Triclinic Rb4MnO3 from first principles

The starting structure is that of Cs4FeO3 (P-1), with Fe replaced by Mn, and Cs replaced by Rb.

VASP relaxed the atoms and the lattice in PBE+U, with PBE PAW potentials (O, Mn_pv, Rb_sv), a 520 eV cutoff, Gaussian smearing of 0.05 eV, U = 3.9 eV on Mn d and 4×4×3 k-points along the computed cell's own vectors. r2SCAN was run once at that geometry, with no U, from the same starting spins. The spins are collinear and spin–orbit coupling is left out, so no moment has an orbital part. An atom's moment is the part within a sphere round it, so the atoms' moments needn't add up to the cell's. In a test, such moments on V to Ni lay typically 0.2 to 0.4 μB from measured ordered moments. In a test, a search of spin orders like the one below ended with antiparallel spins for three in four known antiferromagnets, and with parallel ones for seven in eight ferromagnets.

Computing times, on virtual CPUs of a shared server
Method | k-points | Work | Runs | Total CPU time
PBE+U (VASP) | 4×4×3 | 1 cell of 16 atoms, relaxed | 8 | 3.1 h
r2SCAN (VASP) | 4×4×3 | 1 cell of 16 atoms, fixed geometry | 1 | 64 min
A total includes any relaxation, mostly from another method's geometry, and further runs for band edges, spin states, other properties or references, whose cells and meshes can differ.

The PBE+U formation energy is against the pure elements, each relaxed by the same method but with no U on Mn. It includes the fitted corrections of Wang et al. (2021) that the Materials Project uses: −0.687 eV for each O and −1.668 eV for each Mn. In a test on known compounds, such values lay typically 0.05 eV per atom from measured enthalpies, and over 0.18 in one case of ten. It doesn't show whether the crystal is stable against other compounds.

Net spin moment of the 16-atom cell: PBE+U gives 0.00 μB, r2SCAN gives 0.00 μB
Formation energy: PBE+U gives −1.434 eV/atom
Volume: PBE+U gives 25.29 Å³ per atom

In PBE+U the state given has antiparallel spins that cancel, and a gap at the computed k-points. Its spins started with sizes of 5 μB on Mn. The crystal was first relaxed from a start with parallel spins, and one other pattern of signs was then tried at that geometry. That lay 4 meV per atom of Mn below the first state, so it was relaxed in its turn and is the one given. The first had parallel spins, with a net moment of 10.00 μB for this cell. So small a difference leaves the true order open. The relaxation kept the symmetry of the atoms and their starting spins. Any distortions of under 0.02 Å were then averaged out.

The crystal is triclinic (P-1). Its 16-atom cell in extended XYZ format, in Å:
16
Lattice="7.1854 0.2221 0.0865 3.3499 6.2536 -0.2747 3.3506 -0.1179 9.2073" pbc="T T T"
O 10.61 6.264 3.057
O 3.276 0.094 5.962
O 9.47 5.138 7.109
O 4.415 1.22 1.91
O 6.583 3.354 7.583
O 7.303 3.004 1.436
Mn 7.494 4.94 6.822
Mn 6.392 1.418 2.197
Rb 11.616 4.878 5.314
Rb 2.27 1.48 3.705
Rb 11.555 4.952 8.946
Rb 2.331 1.406 0.073
Rb 9.333 2.274 7.794
Rb 4.553 4.083 1.225
Rb 7.991 5.115 3.23
Rb 5.895 1.242 5.789

Spin moments in μB, in the same order of atoms:
PBE+U: −0.02 0.02 0.03 −0.03 0.02 −0.02 4.43 −4.43 0.00 0.00 0.00 0.00 0.00 0.00 0.00 0.00
r2SCAN: −0.06 0.06 0.07 −0.07 0.06 −0.06 4.26 −4.26 0.00 0.00 0.00 0.00 0.00 0.00 0.00 0.00